Relaxed structures: Ga4P3As

In Ga4P3As, one Ga atom in 16 (site 1 of 4) was replaced by Al or Si. All runs used one cell of 32 atoms, in which the atoms and the lattice relaxed.

Ga4P3As (Pm), relaxed in r2SCAN (VASP):
{"group": "Pm", "cell": {"a": 6.726, "b": 3.881, "c": 6.813, "beta": 109.15}, "sites": [["As", "1b", 0.4399, 0.5, 0.8219], ["Ga", "1a", 0.437, 0, 0.3076], ["Ga", "1a", 0.5715, 0, 0.6881], ["Ga", "1b", 0.0546, 0.5, 0.6902], ["Ga", "1b", 0.9347, 0.5, 0.3073], ["P", "1a", 0.0584, 0, 0.1743], ["P", "1a", 0.9438, 0, 0.8302], ["P", "1b", 0.56, 0.5, 0.1804]]}

Ga4P3As (Pm), relaxed in PBEsol (VASP):
{"group": "Pm", "cell": {"a": 6.705, "b": 3.87, "c": 6.798, "beta": 109.08}, "sites": [["As", "1b", 0.44, 0.5, 0.8211], ["Ga", "1a", 0.4364, 0, 0.3076], ["Ga", "1a", 0.5725, 0, 0.6876], ["Ga", "1b", 0.0545, 0.5, 0.69], ["Ga", "1b", 0.9343, 0.5, 0.3075], ["P", "1a", 0.0582, 0, 0.1752], ["P", "1a", 0.9442, 0, 0.8297], ["P", "1b", 0.5598, 0.5, 0.1813]]}

Al substituting for Ga (site 1 of 4) in Ga4P3As (Pm), 1 in 16, relaxed in r2SCAN (VASP):
32
Lattice="4.4888 0 6.4474 -6.7264 7.7659 -0.0048 -6.7264 -7.7659 -0.0048" pbc="T T T"
P -6.726 -3.885 1.118
P -6.725 0 1.118
P -0.012 0 1.117
P -6.726 3.885 1.118
P -10.085 -1.951 1.151
P -3.368 -1.943 1.169
P -3.368 1.943 1.169
P -10.085 1.951 1.151
Al -11.207 0 1.919
Ga -4.48 -3.882 1.984
Ga -7.849 -1.943 1.978
Ga -1.132 -1.944 1.988
Ga -4.479 0 1.982
Ga -7.849 1.943 1.978
Ga -1.132 1.944 1.988
Ga -4.48 3.882 1.984
Ga -4.421 -3.89 4.433
Ga -7.903 -1.94 4.445
Ga -4.419 0 4.432
Ga 2.307 0 4.416
Ga -7.903 1.94 4.445
Ga -4.421 3.89 4.433
Ga -1.169 -1.942 4.455
Ga -1.169 1.942 4.455
P -2.234 -3.883 5.349
As -5.603 -1.945 5.288
As 1.126 -1.935 5.308
P -8.969 0 5.34
P -2.234 0 5.349
As -5.603 1.945 5.288
As 1.126 1.935 5.308
P -2.234 3.883 5.349

Al substituting for Ga (site 1 of 4) in Ga4P3As (Pm), 1 in 16, relaxed in PBEsol (VASP):
32
Lattice="4.4792 0 6.4398 -6.7075 7.7466 -0.0078 -6.7075 -7.7466 -0.0078" pbc="T T T"
P -6.707 -3.876 1.12
P -10.056 -1.95 1.146
P -6.707 0 1.121
P -0.019 0 1.12
P -10.056 1.95 1.146
P -6.707 3.876 1.12
P -3.361 -1.938 1.171
P -3.361 1.938 1.171
Al -11.177 0 1.913
Ga -4.468 -3.873 1.979
Ga -7.828 -1.939 1.972
Ga -1.131 -1.94 1.985
Ga -4.467 0 1.978
Ga -7.828 1.939 1.972
Ga -1.131 1.94 1.985
Ga -4.468 3.873 1.979
Ga -4.399 -3.882 4.421
Ga -7.881 -1.935 4.434
Ga -1.165 -1.937 4.447
Ga -4.397 0 4.421
Ga 2.308 0 4.411
Ga -7.881 1.935 4.434
Ga -1.165 1.937 4.447
Ga -4.399 3.882 4.421
P -2.222 -3.874 5.338
As -5.583 -1.941 5.269
As 1.126 -1.93 5.296
P -8.94 0 5.325
P -2.222 0 5.339
As -5.583 1.941 5.269
As 1.126 1.93 5.296
P -2.222 3.874 5.338

Si substituting for Ga (site 1 of 4) in Ga4P3As (Pm), 1 in 16, relaxed in r2SCAN (VASP):
32
Lattice="4.51 0 6.492 -6.6918 7.7147 -0.051 -6.6918 -7.7147 -0.051" pbc="T T T"
P -6.687 -3.84 1.063
P -10.055 -1.876 1.14
P -3.289 -1.919 1.112
P -6.662 0 1.063
P 0.112 0 1.128
P -10.055 1.876 1.14
P -3.289 1.919 1.112
P -6.687 3.84 1.063
Si -11.145 0 1.906
Ga -4.456 -3.827 1.976
Ga -7.788 -1.9 1.951
Ga -1.065 -1.928 1.991
Ga -4.424 0 1.951
Ga -7.788 1.9 1.951
Ga -1.065 1.928 1.991
Ga -4.456 3.827 1.976
Ga -4.377 -3.828 4.422
Ga -7.848 -1.923 4.388
Ga -1.151 -1.927 4.435
Ga -4.371 0 4.393
Ga 2.33 0 4.419
Ga -7.848 1.923 4.388
Ga -1.151 1.927 4.435
Ga -4.377 3.828 4.422
P -2.199 -3.856 5.336
As -5.579 -1.9 5.298
As 1.14 -1.932 5.283
P -8.907 0 5.26
P -2.201 0 5.329
As -5.579 1.9 5.298
As 1.14 1.932 5.283
P -2.199 3.856 5.336

Si substituting for Ga (site 1 of 4) in Ga4P3As (Pm), 1 in 16, relaxed in PBEsol (VASP):
32
Lattice="4.5031 0 6.4868 -6.6761 7.6953 -0.0547 -6.6761 -7.6953 -0.0547" pbc="T T T"
P -6.667 -3.831 1.063
P -10.025 -1.877 1.138
P -3.277 -1.914 1.114
P -6.64 0 1.062
P 0.112 0 1.126
P -10.025 1.877 1.138
P -3.277 1.914 1.114
P -6.667 3.831 1.063
Ga -7.766 -1.896 1.944
Si -11.113 0 1.905
Ga -4.41 0 1.947
Ga -7.766 1.896 1.944
Ga -4.443 -3.816 1.972
Ga -1.059 -1.922 1.987
Ga -1.059 1.922 1.987
Ga -4.443 3.816 1.972
Ga -4.362 -3.816 4.414
Ga -7.833 -1.919 4.375
Ga -1.153 -1.922 4.425
Ga -4.356 0 4.383
Ga 2.323 0 4.418
Ga -7.833 1.919 4.375
Ga -1.153 1.922 4.425
Ga -4.362 3.816 4.414
P -8.885 0 5.248
P -2.192 -3.847 5.326
As -5.568 -1.894 5.285
As 1.135 -1.93 5.273
P -2.195 0 5.319
As -5.568 1.894 5.285
As 1.135 1.93 5.273
P -2.192 3.847 5.326
